Relaxed structures: HfZr3O8

In HfZr3O8, every Hf atom was replaced by Ti or Ge. Each began in the structure of HfZr3O8, and the atoms and the lattice relaxed within its symmetry.

TiZr3O8 (C222), relaxed in PBE:
{"group": "C222", "cell": {"a": 5.61, "b": 10.535, "c": 5.618}, "sites": [["O", "4g", 0, 0.2006, 0], ["O", "4h", 0, 0.3055, 0.5], ["O", "8l", 0.2427, 0.4571, 0.7406], ["Ti", "2c", 0, 0.5, 0.5], ["Zr", "2a", 0, 0, 0], ["Zr", "4k", 0.25, 0.25, 0.7448]]}

GeZr3O8 (C222), held on the lattice of HfZr3O8, relaxed in PBE:
{"group": "C222", "cell": {"a": 5.697, "b": 10.731, "c": 5.697}, "sites": [["Ge", "2c", 0, 0.5, 0.5], ["O", "4g", 0, 0.1976, 0], ["O", "4h", 0, 0.3115, 0.5], ["O", "8l", 0.2417, 0.4564, 0.7388], ["Zr", "2a", 0, 0, 0], ["Zr", "4k", 0.25, 0.25, 0.7449]]}
